NbAu2Ag (P4/mmm)

The starting structure is a calculated one from the Alexandria database (agm001133281).

Structure relaxed by r2SCAN in the program VASP. Relaxed separately: PBEsol (GPAW) and the machine-learned potential PET-OMat-S.

Computing times, on virtual CPUs of a shared Intel Xeon server
Method | k-points | One run
r2SCAN (VASP) | 12×12×4 | not given
r2SCAN (GPAW) | 12×12×4 | 83 s on 8 CPUs
PBEsol (GPAW) | 12×12×4 | 93 s on 2 CPUs
rMS-RPBEl (VASP) | 12×12×4 | not given
PET-OMat-S | n/a | under 1 s on 1 CPU
PBEsol+DMFT (w2dynamics) | 12×12×4 | not given
One run is the wall time to compute the 4-atom cell from scratch, at fixed geometry with those k-points, plus any analysis of its bands, orbitals and charges, which differs between methods. DMFT's k-points and times are for primitive cells, which can have fewer atoms, and one run covers its bands and all the iterations of its loop.

The Fermi velocity is from interpolated bands, which at times puts it 10 to 20% too low. The density of states is a broadened average over interpolated bands, and can be 20% or more from the value at the Fermi level itself.

data_NbAu2Ag
_symmetry_space_group_name_H-M 'P4/mmm'
_symmetry_Int_Tables_number 123
_cell_length_a 2.9
_cell_length_b 2.9
_cell_length_c 8.259
_cell_angle_alpha 90
_cell_angle_beta 90
_cell_angle_gamma 90
loop_
_atom_site_label
_atom_site_fract_x
_atom_site_fract_y
_atom_site_fract_z
Nb1 0 0 0
Ag1 0 0 0.5
Au1 0.5 0.5 0.2456

Property | r2SCAN | PBEsol | PET-OMat-S
Formation energy (eV/atom) | −0.124 | −0.131 | −0.114
Volume per atom (Å³) | 17.37 | 16.96 | 17.80
Bulk modulus (GPa) | n/a | 167 | 134
Density of states at E_F (states/eV per atom) | 0.57 | 0.58 | n/a
Shear modulus (GPa) | n/a | 50 | 41
Debye temperature from elasticity (K) | n/a | 243 | 220
Highest phonon at Γ (cm⁻¹) | n/a | 201 | 194
Mean Fermi velocity (10⁵ m/s) | 6.0 | 5.9 | n/a

It has no band gap in r2SCAN, and the states at the Fermi level are mainly Nb d and Au d. Dynamical mean-field theory (PBEsol+DMFT in w2dynamics; U = 3 eV and J = 0.48 eV on Nb d) describes the paramagnet at 600 K. Such results depend on U and J. The paramagnet is a Fermi liquid. It has a mass enhancement of 1.1 and no large unscreened d moment.

At 0 K, PBEsol finds no imaginary vibration at the zone centre.